Relaxed structures: SnSi7

Films of SnSi7 with (010) faces were cut to different thicknesses. Hydrogen caps every broken bond. Indices refer to the conventional cell of the ordered crystal (Cmm2). The in-plane lattice was held at the bulk's, and all atoms relaxed.

The (010) surface of SnSi7 (Cmm2), 4.8 Å film, hydrogen-capped, relaxed in PBEsol (VASP):
16
Lattice="3.9265 0 0 0 9.7797 0 0 0 18.0782" pbc="T T F"
H 1.167 5.014 6.44
H 2.76 5.014 6.44
H 0.795 9.54 6.376
H 3.131 9.54 6.376
Si 1.963 9.601 7.293
Si 0 5.011 7.36
Sn 1.963 1.752 9.039
Si 0 3.352 9.039
Si 0 6.684 9.039
Si 1.963 7.999 9.039
Si 0 5.011 10.718
Si 1.963 9.601 10.786
H 1.167 5.014 11.638
H 2.76 5.014 11.638
H 0.795 9.54 11.703
H 3.131 9.54 11.703

The (010) surface of SnSi7 (Cmm2), 9.5 Å film, hydrogen-capped, relaxed in PBEsol (VASP):
24
Lattice="3.9265 0 0 0 9.7797 0 0 0 22.8317" pbc="T T F"
H 0.791 9.554 6.366
H 3.135 9.554 6.366
H 1.171 4.985 6.464
H 2.756 4.985 6.464
Si 1.963 9.601 7.282
Si 0 4.992 7.382
Sn 1.963 1.752 9.029
Si 0 6.679 9.036
Si 1.963 7.992 9.017
Si 0 3.351 9.072
Si 0 5.026 10.757
Si 1.963 9.591 10.772
Si 1.963 5.026 12.074
Si 0 9.591 12.06
Sn 0 1.752 13.802
Si 1.963 3.351 13.76
Si 1.963 6.679 13.796
Si 0 7.992 13.815
Si 1.963 4.992 15.45
Si 0 9.601 15.549
H 0.793 4.985 16.368
H 3.134 4.985 16.368
H 1.172 9.554 16.466
H 2.755 9.554 16.466

The (010) surface of SnSi7 (Cmm2), 14.3 Å film, hydrogen-capped, relaxed in PBEsol (VASP):
32
Lattice="3.9265 0 0 0 9.7797 0 0 0 27.5851" pbc="T T F"
H 0.791 9.541 6.362
H 3.135 9.541 6.362
H 1.171 4.989 6.465
H 2.756 4.989 6.465
Si 1.963 9.591 7.279
Si 0 4.993 7.384
Sn 1.963 1.75 9.018
Si 0 6.673 9.045
Si 1.963 7.987 9.02
Si 0 3.349 9.069
Si 0 5.014 10.767
Si 1.963 9.595 10.765
Si 1.963 5.015 12.088
Si 0 9.593 12.053
Sn 0 1.761 13.793
Si 1.963 3.364 13.793
Si 1.963 6.676 13.793
Si 0 7.986 13.793
Si 1.963 5.015 15.497
Si 0 9.593 15.532
Si 0 5.014 16.818
Si 1.963 9.595 16.82
Si 0 3.349 18.516
Si 0 6.673 18.54
Sn 1.963 1.75 18.568
Si 1.963 7.987 18.565
Si 0 4.993 20.202
Si 1.963 9.591 20.306
H 1.171 4.989 21.12
H 2.756 4.989 21.12
H 0.791 9.541 21.223
H 3.135 9.541 21.223

The (010) surface of SnSi7 (Cmm2), 19.0 Å film, hydrogen-capped, relaxed in PBEsol (VASP):
40
Lattice="3.9265 0 0 0 9.7797 0 0 0 32.3386" pbc="T T F"
H 0.791 9.549 6.363
H 3.135 9.549 6.363
H 1.171 4.975 6.468
H 2.756 4.975 6.468
Si 1.963 9.595 7.28
Si 0 4.983 7.386
Sn 1.963 1.747 9.028
Si 0 6.67 9.039
Si 1.963 7.983 9.013
Si 0 3.346 9.079
Si 0 5.02 10.769
Si 1.963 9.583 10.765
Si 1.963 5.022 12.09
Si 0 9.58 12.053
Sn 0 1.762 13.777
Si 1.963 3.364 13.786
Si 1.963 6.671 13.807
Si 0 7.981 13.801
Si 1.963 5.001 15.507
Si 0 9.605 15.526
Si 0 5.001 16.831
Si 1.963 9.605 16.813
Si 0 6.671 18.532
Si 1.963 7.981 18.537
Sn 1.963 1.762 18.562
Si 0 3.364 18.553
Si 0 5.022 20.249
Si 1.963 9.58 20.286
Si 1.963 5.02 21.57
Si 0 9.583 21.573
Sn 0 1.747 23.311
Si 1.963 3.346 23.26
Si 1.963 6.67 23.299
Si 0 7.983 23.325
Si 1.963 4.983 24.953
Si 0 9.595 25.059
H 0.793 4.975 25.871
H 3.134 4.975 25.871
H 1.172 9.549 25.975
H 2.755 9.549 25.975
